Relaxed structures: SnSi3

In SnSi3, one Si atom in 24 (next to 4 Si) was replaced by B, P or Ge. All runs used one cell of 32 atoms, in which the atoms and the lattice relaxed.

B substituting for Si (next to 4 Si) in SnSi3 (P-3m1), 1 in 24, relaxed in PBEsol (VASP):
{"group": "P3m1", "cell": {"a": 7.922, "c": 13.296}, "sites": [["B", "1a", 0, 0, 0.4734], ["Si", "1a", 0, 0, 0.3186], ["Si", "1a", 0, 0, 0.9741], ["Si", "1b", "1/3", "2/3", 0.025], ["Si", "1b", "1/3", "2/3", 0.525], ["Si", "1b", "1/3", "2/3", 0.7017], ["Si", "3d", 0.3014, 0.1507, 0.5203], ["Si", "3d", 0.329, 0.1645, 0.6972], ["Si", "3d", 0.3319, 0.1659, 0.029], ["Si", "3d", 0.5003, 0.0006, 0.2982], ["Si", "3d", 0.5008, 0.0015, 0.9731], ["Si", "3d", 0.5013, 0.0027, 0.4746], ["Sn", "1a", 0, 0, 0.7813], ["Sn", "1b", "1/3", "2/3", 0.2194], ["Sn", "3d", 0.3237, 0.1618, 0.2241], ["Sn", "3d", 0.5017, 0.0034, 0.7774]]}

P substituting for Si (next to 4 Si) in SnSi3 (P-3m1), 1 in 24, spin-polarized, relaxed in PBEsol (VASP):
{"group": "P3m1", "cell": {"a": 8.043, "c": 13.242}, "sites": [["P", "1a", 0, 0, 0.4765], ["Si", "1a", 0, 0, 0.3028], ["Si", "1a", 0, 0, 0.9731], ["Si", "1b", "1/3", "2/3", 0.0246], ["Si", "1b", "1/3", "2/3", 0.5273], ["Si", "1b", "1/3", "2/3", 0.7047], ["Si", "3d", 0.0013, 0.5007, 0.4726], ["Si", "3d", 0.0018, 0.5009, 0.2959], ["Si", "3d", 0.3316, 0.1658, 0.0274], ["Si", "3d", 0.3329, 0.1664, 0.7017], ["Si", "3d", 0.3359, 0.168, 0.5246], ["Si", "3d", 0.5004, 0.0009, 0.9741], ["Sn", "1a", 0, 0, 0.777], ["Sn", "1b", "1/3", "2/3", 0.2197], ["Sn", "3d", 0.3316, 0.1658, 0.2243], ["Sn", "3d", 0.5006, 0.0013, 0.7775]]}

Ge substituting for Si (next to 4 Si) in SnSi3 (P-3m1), 1 in 24, relaxed in PBEsol (VASP):
{"group": "P3m1", "cell": {"a": 8.045, "c": 13.331}, "sites": [["Ge", "1a", 0, 0, 0.4742], ["Si", "1a", 0, 0, 0.2938], ["Si", "1a", 0, 0, 0.973], ["Si", "1b", "1/3", "2/3", 0.0271], ["Si", "1b", "1/3", "2/3", 0.5264], ["Si", "1b", "1/3", "2/3", 0.7034], ["Si", "3d", 0.0002, 0.5001, 0.9737], ["Si", "3d", 0.3337, 0.1668, 0.0259], ["Si", "3d", 0.3349, 0.1675, 0.7042], ["Si", "3d", 0.3388, 0.1694, 0.5278], ["Si", "3d", 0.5004, 0.0008, 0.2963], ["Si", "3d", 0.5007, 0.0015, 0.473], ["Sn", "1a", 0, 0, 0.7774], ["Sn", "1b", "1/3", "2/3", 0.2223], ["Sn", "3d", 0.0007, 0.5003, 0.779], ["Sn", "3d", 0.3337, 0.1668, 0.2208]]}

Ge substituting for Si (next to 4 Si) in SnSi3 (P-3m1), 1 in 24, relaxed in r2SCAN (VASP):
{"group": "P3m1", "cell": {"a": 8.074, "c": 13.406}, "sites": [["Ge", "1a", 0, 0, 0.4726], ["Si", "1a", 0, 0, 0.2931], ["Si", "1a", 0, 0, 0.9732], ["Si", "1b", "1/3", "2/3", 0.027], ["Si", "1b", "1/3", "2/3", 0.5275], ["Si", "1b", "1/3", "2/3", 0.7036], ["Si", "3d", 0.0003, 0.5001, 0.9734], ["Si", "3d", 0.3337, 0.1668, 0.0262], ["Si", "3d", 0.3341, 0.167, 0.7042], ["Si", "3d", 0.3378, 0.1689, 0.5284], ["Si", "3d", 0.5001, 0.0002, 0.2965], ["Si", "3d", 0.5003, 0.0006, 0.4727], ["Sn", "1a", 0, 0, 0.7776], ["Sn", "1b", "1/3", "2/3", 0.2224], ["Sn", "3d", 0.0004, 0.5002, 0.7784], ["Sn", "3d", 0.3343, 0.1671, 0.2214]]}
